Computed properties of Ba2AuO2Cl (R-3m)

This crystal was derived from Ba2CuO2Cl (R-3m) by replacing Cu by Au.

Method
PBEsol: plane-wave DFT (VASP), gave the structure
HSEsol: hybrid DFT (VASP), at the PBEsol geometry
PET-MAD-S 1.6: machine-learned potential, relaxed for itself

Computing times, on virtual CPUs of a shared Intel Xeon server
Method | k-points | One run
PBEsol (VASP) | 6×6×6 | 78 s on 1 CPU
r2SCAN (VASP) | 6×6×6 | 5.3 min on 2 CPUs
HSEsol (VASP) | 4×4×4 | 6.3 min on 6 CPUs
PET-MAD-S 1.6 | n/a | under 1 s on 1 CPU
One run is the wall time to compute the 6-atom cell from scratch, at fixed geometry with those k-points, plus any analysis of its bands, orbitals and charges, which differs between methods.

For the thermal conductivity, force constants were fitted to randomly displaced supercells, with k-meshes of their own, for the phonons' Boltzmann equation with three-phonon, four-phonon and isotope scattering. The crystal is perfect, ordered and at its 0 K volume, and conduction by electrons is left out. With PBEsol, half of 51 measured crystals came within a fifth and nine in ten within a factor of 1.7, not counting the softest and most anharmonic, for which no value is given. Heat that tunnels between modes is added, by Wigner's formula. A learned potential lacks long-range dipole forces, and is typically 10 to 25% from DFT.

Structure
The crystal is trigonal (R-3m). Its primitive cell in extended XYZ format, in Å:
6
Lattice="2.1359 3.6996 0 -2.1359 3.6996 0 0 -2.4664 9.5486" pbc="T T T"
O 0 2.466 2.782
O 0 2.466 6.766
Cl 0 0 0
Au 0 2.466 4.774
Ba 0 0 7.368
Ba 0 4.933 2.181

Properties
Property | Method and value
Band gap (eV) | PBEsol gives 2.25, HSEsol gives 3.46
Formation energy (eV/atom) | PBEsol gives −2.139
Volume per atom (Å³) | PBEsol gives 25.15, PET-MAD-S 1.6 gives 26.19
Mean lattice thermal conductivity at 300 K (W/(m K)) | PBEsol gives 2.48, PET-MAD-S 1.6 gives 2.61

In PBEsol the gap is direct; the valence edge is mainly O p and Au d; the conduction edge is mainly Au p and Ba d.

Stability
At 0 K, PBEsol finds no imaginary vibration at the zone centre.